Relaxed structures: WMo6

Films of WMo6 with (11-20) faces were cut to different thicknesses. Each has the bulk's composition, and bare surfaces. Indices refer to the conventional cell of the ordered crystal (R-3). On the cubic axes of the simpler crystal in which Mo and W aren't told apart, (11-20) is of the type {321}. The in-plane lattice was held at the bulk's, and all atoms relaxed.

The (11-20) surface of WMo6 (R-3), 5.9 Å film, relaxed in PBEsol (Quantum ESPRESSO):
7
Lattice="2.7159 0 0 -0.9053 6.772 0 0 0 18.0284" pbc="T T F"
Mo 0.45 3.819 6.646
Mo 1.279 1.438 7.46
Mo 1.329 5.793 8.144
W -0.453 3.386 9.014
Mo 0.481 0.979 9.885
Mo 0.532 5.334 10.568
Mo 1.36 2.953 11.383

The (11-20) surface of WMo6 (R-3), 11.7 Å film, relaxed in PBEsol (Quantum ESPRESSO):
14
Lattice="2.7159 0 0 -0.9053 6.772 0 0 0 23.8934" pbc="T T F"
Mo 0.462 3.847 6.686
Mo 1.301 1.456 7.437
Mo 1.35 5.806 8.138
W -0.44 3.392 9.019
Mo 0.475 0.966 9.84
Mo 0.478 5.327 10.675
Mo 1.356 2.905 11.534
Mo 2.265 0.481 12.359
Mo -0.478 4.831 13.219
Mo 0.43 2.42 14.053
W 0.44 6.766 14.874
Mo 1.366 4.352 15.756
Mo 2.32 1.93 16.457
Mo -0.462 6.311 17.208

The (11-20) surface of WMo6 (R-3), 17.6 Å film, relaxed in PBEsol (Quantum ESPRESSO):
21
Lattice="2.7159 0 0 -0.9053 6.772 0 0 0 29.7584" pbc="T T F"
Mo 0.447 3.838 6.69
Mo 1.291 1.449 7.439
Mo 1.343 5.802 8.14
W -0.448 3.39 9.02
Mo 0.469 0.961 9.84
Mo 0.465 5.322 10.682
Mo 1.348 2.897 11.54
Mo 2.262 0.478 12.371
Mo -0.464 4.835 13.207
Mo 0.445 2.416 14.04
W 1.358 0 14.879
Mo 1.365 4.356 15.718
Mo 2.274 1.937 16.551
Mo -0.451 6.294 17.387
Mo 0.463 3.875 18.218
Mo 1.346 1.45 19.076
Mo 1.342 5.811 19.919
W 2.258 3.382 20.739
Mo 0.468 0.97 21.619
Mo 0.52 5.323 22.32
Mo 1.364 2.934 23.069
